Relaxed structures: Sn3Si3C4Ge2

Hydrostatic pressure was applied to Sn3Si3C4Ge2. The atoms and the lattice relaxed at each pressure.

Sn3Si3C4Ge2 (P3m1), at 5 GPa, relaxed in PBE (VASP):
{"group": "P3m1", "cell": {"a": 3.297, "c": 20.324}, "sites": [["C", "1b", "1/3", "2/3", 0.6661], ["C", "1b", "1/3", "2/3", 0.9336], ["C", "1c", "2/3", "1/3", 0.0849], ["C", "1c", "2/3", "1/3", 0.7858], ["Ge", "1b", "1/3", "2/3", 0.2332], ["Ge", "1c", "2/3", "1/3", 0.5019], ["Si", "1b", "1/3", "2/3", 0.1127], ["Si", "1b", "1/3", "2/3", 0.5736], ["Si", "1c", "2/3", "1/3", 0.695], ["Sn", "1b", "1/3", "2/3", 0.8287], ["Sn", "1c", "2/3", "1/3", 0.3581], ["Sn", "1c", "2/3", "1/3", 0.9764]]}

Sn3Si3C4Ge2 (P3m1), at 10 GPa, relaxed in PBE (VASP):
{"group": "P3m1", "cell": {"a": 3.253, "c": 20.039}, "sites": [["C", "1b", "1/3", "2/3", 0.6653], ["C", "1b", "1/3", "2/3", 0.9348], ["C", "1c", "2/3", "1/3", 0.0875], ["C", "1c", "2/3", "1/3", 0.7855], ["Ge", "1b", "1/3", "2/3", 0.2354], ["Ge", "1c", "2/3", "1/3", 0.4979], ["Si", "1b", "1/3", "2/3", 0.1154], ["Si", "1b", "1/3", "2/3", 0.5721], ["Si", "1c", "2/3", "1/3", 0.6942], ["Sn", "1b", "1/3", "2/3", 0.8294], ["Sn", "1c", "2/3", "1/3", 0.3539], ["Sn", "1c", "2/3", "1/3", 0.9786]]}

Sn3Si3C4Ge2 (P3m1), at 20 GPa, relaxed in PBE (VASP):
{"group": "P3m1", "cell": {"a": 3.179, "c": 19.655}, "sites": [["C", "1b", "1/3", "2/3", 0.6637], ["C", "1b", "1/3", "2/3", 0.9355], ["C", "1c", "2/3", "1/3", 0.0902], ["C", "1c", "2/3", "1/3", 0.7845], ["Ge", "1b", "1/3", "2/3", 0.2376], ["Ge", "1c", "2/3", "1/3", 0.4937], ["Si", "1b", "1/3", "2/3", 0.1182], ["Si", "1b", "1/3", "2/3", 0.5701], ["Si", "1c", "2/3", "1/3", 0.6927], ["Sn", "1b", "1/3", "2/3", 0.83], ["Sn", "1c", "2/3", "1/3", 0.3528], ["Sn", "1c", "2/3", "1/3", 0.981]]}
